Relaxed structures: TiCoPtAl

In TiCoPtAl, every Co atom was replaced by Ni, Cu or Rh. Each began in the structure of TiCoPtAl, and the atoms and the lattice relaxed within its symmetry.

TiCoPtAl (I-4m2), relaxed in r2SCAN-L (VASP):
{"group": "I-4m2", "cell": {"a": 3.937, "c": 7.062}, "sites": [["Al", "2b", 0, 0, 0.5], ["Co", "2d", 0, 0.5, 0.75], ["Pt", "2c", 0, 0.5, 0.25], ["Ti", "2a", 0, 0, 0]]}

TiNiPtAl (started in F-43m), relaxed in r2SCAN-L (VASP):
{"group": "I-4m2", "cell": {"a": 4.298, "c": 6.08}, "sites": [["Al", "2b", 0, 0, 0.5], ["Ni", "2d", 0, 0.5, 0.75], ["Pt", "2c", 0, 0.5, 0.25], ["Ti", "2a", 0, 0, 0]]}

TiCuPtAl (started in F-43m), relaxed in r2SCAN-L (VASP):
{"group": "I-4m2", "cell": {"a": 4.336, "c": 6.134}, "sites": [["Al", "2b", 0, 0, 0.5], ["Cu", "2d", 0, 0.5, 0.75], ["Pt", "2c", 0, 0.5, 0.25], ["Ti", "2a", 0, 0, 0]]}

TiRhPtAl (I-4m2), relaxed in PBEsol (our DFT code):
{"group": "I-4m2", "cell": {"a": 3.988, "c": 7.174}, "sites": [["Al", "2b", 0, 0, 0.5], ["Pt", "2c", 0, 0.5, 0.25], ["Rh", "2d", 0, 0.5, 0.75], ["Ti", "2a", 0, 0, 0]]}

TiRhPtAl (I-4m2), relaxed in r2SCAN-L (VASP):
{"group": "I-4m2", "cell": {"a": 4.029, "c": 7.211}, "sites": [["Al", "2b", 0, 0, 0.5], ["Pt", "2c", 0, 0.5, 0.25], ["Rh", "2d", 0, 0.5, 0.75], ["Ti", "2a", 0, 0, 0]]}

TiRhPtAl (I-4m2), relaxed in HSE06 (our DFT code):
{"group": "I-4m2", "cell": {"a": 4.006, "c": 7.141}, "sites": [["Al", "2b", 0, 0, 0.5], ["Pt", "2c", 0, 0.5, 0.25], ["Rh", "2d", 0, 0.5, 0.75], ["Ti", "2a", 0, 0, 0]]}

TiRhPtAl (I-4m2), held on the lattice of TiCoPtAl, relaxed in r2SCAN (our DFT code):
{"group": "I-4m2", "cell": {"a": 3.929, "c": 7.028}, "sites": [["Al", "2b", 0, 0, 0.5], ["Pt", "2c", 0, 0.5, 0.25], ["Rh", "2d", 0, 0.5, 0.75], ["Ti", "2a", 0, 0, 0]]}

TiRhPtAl (I-4m2), held on the lattice of TiCoPtAl, relaxed in PBEsol (our DFT code):
{"group": "I-4m2", "cell": {"a": 3.906, "c": 7.022}, "sites": [["Al", "2b", 0, 0, 0.5], ["Pt", "2c", 0, 0.5, 0.25], ["Rh", "2d", 0, 0.5, 0.75], ["Ti", "2a", 0, 0, 0]]}

TiRhPtAl (I-4m2), held on the lattice of TiCoPtAl, relaxed in r2SCAN-L (VASP):
{"group": "I-4m2", "cell": {"a": 3.937, "c": 7.062}, "sites": [["Al", "2b", 0, 0, 0.5], ["Pt", "2c", 0, 0.5, 0.25], ["Rh", "2d", 0, 0.5, 0.75], ["Ti", "2a", 0, 0, 0]]}

TiRhPtAl (I-4m2), held on the lattice of TiCoPtAl, relaxed in HSE06 (our DFT code):
{"group": "I-4m2", "cell": {"a": 3.938, "c": 6.951}, "sites": [["Al", "2b", 0, 0, 0.5], ["Pt", "2c", 0, 0.5, 0.25], ["Rh", "2d", 0, 0.5, 0.75], ["Ti", "2a", 0, 0, 0]]}
